Relaxed structures: Mo4SSe7

A uniaxial stress strained Mo4SSe7 along [100]. Positive strain is tensile. Indices refer to the conventional cell of the ordered crystal (Pm). On the hexagonal axes of the simpler crystal in which S and Se aren't told apart, [100] is of the type <10-10>. The atoms and the rest of the lattice relaxed, so that the only stress is the imposed one.

Mo4SSe7 (Pm), -2.4% uniaxial strain along [100], relaxed in PBE+D3(BJ) (GPAW):
{"group": "Pm", "cell": {"a": 5.507, "b": 3.277, "c": 12.694, "beta": 90.01}, "sites": [["Mo", "1a", 0.3336, 0, 0.7507], ["Mo", "1a", 0.6632, 0, 0.2467], ["Mo", "1b", 0.1689, 0.5, 0.2467], ["Mo", "1b", 0.8342, 0.5, 0.751], ["S", "1a", 0.3304, 0, 0.1265], ["Se", "1a", 0.3301, 0, 0.3816], ["Se", "1a", 0.6687, 0, 0.884], ["Se", "1a", 0.6697, 0, 0.6178], ["Se", "1b", 0.1692, 0.5, 0.6176], ["Se", "1b", 0.1704, 0.5, 0.8843], ["Se", "1b", 0.8306, 0.5, 0.1137], ["Se", "1b", 0.8311, 0.5, 0.3793]]}

Mo4SSe7 (Pm), -1.2% uniaxial strain along [100], relaxed in PBE+D3(BJ) (GPAW):
{"group": "Pm", "cell": {"a": 5.575, "b": 3.268, "c": 12.671, "beta": 90.01}, "sites": [["Mo", "1a", 0.3334, 0, 0.7507], ["Mo", "1a", 0.6632, 0, 0.2467], ["Mo", "1b", 0.1694, 0.5, 0.2467], ["Mo", "1b", 0.8339, 0.5, 0.7511], ["S", "1a", 0.3318, 0, 0.1266], ["Se", "1a", 0.3315, 0, 0.3815], ["Se", "1a", 0.6673, 0, 0.8838], ["Se", "1a", 0.6683, 0, 0.618], ["Se", "1b", 0.1677, 0.5, 0.6178], ["Se", "1b", 0.169, 0.5, 0.8842], ["Se", "1b", 0.832, 0.5, 0.1139], ["Se", "1b", 0.8325, 0.5, 0.3791]]}

Mo4SSe7 (Pm), +1.2% uniaxial strain along [100], relaxed in PBE+D3(BJ) (GPAW):
{"group": "Pm", "cell": {"a": 5.71, "b": 3.251, "c": 12.622, "beta": 90.01}, "sites": [["Mo", "1a", 0.333, 0, 0.7506], ["Mo", "1a", 0.6633, 0, 0.2468], ["Mo", "1b", 0.1704, 0.5, 0.2467], ["Mo", "1b", 0.8334, 0.5, 0.751], ["S", "1a", 0.3343, 0, 0.1269], ["Se", "1a", 0.3339, 0, 0.3813], ["Se", "1a", 0.6648, 0, 0.8834], ["Se", "1a", 0.6658, 0, 0.6183], ["Se", "1b", 0.1652, 0.5, 0.6182], ["Se", "1b", 0.1665, 0.5, 0.8837], ["Se", "1b", 0.8345, 0.5, 0.1144], ["Se", "1b", 0.835, 0.5, 0.3786]]}

Mo4SSe7 (Pm), +2.4% uniaxial strain along [100], relaxed in PBE+D3(BJ) (GPAW):
{"group": "Pm", "cell": {"a": 5.778, "b": 3.244, "c": 12.597, "beta": 90.01}, "sites": [["Mo", "1a", 0.3324, 0, 0.7506], ["Mo", "1a", 0.6636, 0, 0.2468], ["Mo", "1b", 0.1712, 0.5, 0.2467], ["Mo", "1b", 0.8329, 0.5, 0.751], ["S", "1a", 0.3358, 0, 0.127], ["Se", "1a", 0.3353, 0, 0.3812], ["Se", "1a", 0.6633, 0, 0.8833], ["Se", "1a", 0.6644, 0, 0.6185], ["Se", "1b", 0.1637, 0.5, 0.6184], ["Se", "1b", 0.1651, 0.5, 0.8835], ["Se", "1b", 0.836, 0.5, 0.1147], ["Se", "1b", 0.8364, 0.5, 0.3784]]}

Mo4SSe7 (Pm), +2.4% uniaxial strain along [100], other dimensions held, relaxed in PBE+D3(BJ) (GPAW):
{"group": "Pm", "cell": {"a": 5.778, "b": 3.259, "c": 12.647, "beta": 90.01}, "sites": [["Mo", "1a", 0.3325, 0, 0.7506], ["Mo", "1a", 0.6635, 0, 0.2468], ["Mo", "1b", 0.1711, 0.5, 0.2468], ["Mo", "1b", 0.8329, 0.5, 0.751], ["S", "1a", 0.3354, 0, 0.1277], ["Se", "1a", 0.3349, 0, 0.3806], ["Se", "1a", 0.6638, 0, 0.8826], ["Se", "1a", 0.6648, 0, 0.6191], ["Se", "1b", 0.1641, 0.5, 0.619], ["Se", "1b", 0.1654, 0.5, 0.8828], ["Se", "1b", 0.8356, 0.5, 0.1153], ["Se", "1b", 0.836, 0.5, 0.3777]]}
